Relaxed structures: NiCu

The crystal structure of NiCu was changed from P-6m2 to Cmmm, CuPt type or CsCl type. The composition was held, and the atoms and the lattice relaxed within each structure's symmetry.

NiCu (P-6m2), spin-polarized, relaxed in WC (SIESTA):
{"group": "P-6m2", "cell": {"a": 2.466, "c": 4.09}, "sites": [["Cu", "1b", 0, 0, 0.5], ["Ni", "1e", "2/3", "1/3", 0]]}

NiCu (Cmmm), unstable to distortion according to a learned potential, relaxed in PBE (VASP):
{"group": "Cmmm", "cell": {"a": 2.622, "b": 4.166, "c": 4.181}, "sites": [["Cu", "2c", 0, 0.5, 0.5], ["Ni", "2a", 0, 0, 0]]}

NiCu (Cmmm), unstable to distortion according to a learned potential, relaxed in WC (SIESTA):
{"group": "Cmmm", "cell": {"a": 2.601, "b": 4.07, "c": 4.089}, "sites": [["Cu", "2c", 0, 0.5, 0.5], ["Ni", "2a", 0, 0, 0]]}

NiCu (R-3m), spin-polarized, relaxed in PBE (VASP):
{"group": "R-3m", "cell": {"a": 2.515, "c": 12.41}, "sites": [["Cu", "3a", 0, 0, 0], ["Ni", "3b", 0, 0, 0.5]]}

NiCu (R-3m), spin-polarized, relaxed in WC (SIESTA):
{"group": "R-3m", "cell": {"a": 2.471, "c": 12.178}, "sites": [["Cu", "3a", 0, 0, 0], ["Ni", "3b", 0, 0, 0.5]]}

NiCu (Pm-3m), spin-polarized, relaxed in WC (SIESTA):
{"group": "Pm-3m", "cell": {"a": 2.792}, "sites": [["Cu", "1a", 0, 0, 0], ["Ni", "1b", 0.5, 0.5, 0.5]]}
